Computed properties of RuNi2Ge4 (R-3m)

RuNi2Ge4 was built from PdNi2Ge4 (R-3m) by replacing Pd by Ru.

How was it computed?
We optimised the atoms and lattice with plane-wave r2SCAN in VASP, keeping the symmetry. For comparison we relaxed it with PBEsol (GPAW), the machine-learned potential PET-OMat-S and GAM (VASP).

Computing times, on virtual CPUs of a shared Intel Xeon server
Method | k-points | One run
r2SCAN (VASP) | 11×11×11 | not given
PBEsol (GPAW) | 11×11×11 | 7.2 min on 8 CPUs
GAM (VASP) | 11×11×11 | not given
PET-OMat-S | n/a | under 1 s on 1 CPU
One run is the wall time to compute the 7-atom cell from scratch, at fixed geometry with those k-points, plus any analysis of its bands, orbitals and charges, which differs between methods.

A machine-learned potential finds that this structure, once disturbed, distorts and gains at least 9 meV per atom. The properties listed below are for a state with no moment on Ni. GAM is a nonseparable gradient functional of the Minnesota family, made for molecules, including those with transition metals. The density of states is a broadened average over interpolated bands, and can be 20% or more from the value at the Fermi level itself.

Where are the atoms?
The crystal is trigonal (R-3m). Its primitive cell in extended XYZ format, in Å:
7
Lattice="-3.7221 0 0 1.861 -3.2234 0 1.861 1.0745 8.7111" pbc="T T T"
Ni 0 0 2.614
Ni 0 -2.149 6.097
Ge 0 0 5.122
Ge 0 -2.149 3.59
Ge -1.861 -1.074 1.318
Ge 1.861 -1.074 7.393
Ru 0 0 0

What does the calculation predict?
Formation energy (eV/atom): r2SCAN gives −0.136, PBEsol gives −0.217, PET-OMat-S gives −0.164, GAM gives −0.028
Volume per atom (Å³): r2SCAN gives 14.93, PBEsol gives 14.80, PET-OMat-S gives 15.30, GAM gives 15.39
Bulk modulus (GPa): PET-OMat-S gives 133
Density of states at E_F (states/eV per atom): r2SCAN gives 0.49, PBEsol gives 0.50, GAM gives 0.53

It has no band gap in r2SCAN, and the states at the Fermi level are mainly Ru d and Ni d.

What is known of its stability?
At 0 K, PET-OMat-S finds it unstable, with imaginary vibration in a supercell of 28 atoms (down to 75i cm⁻¹).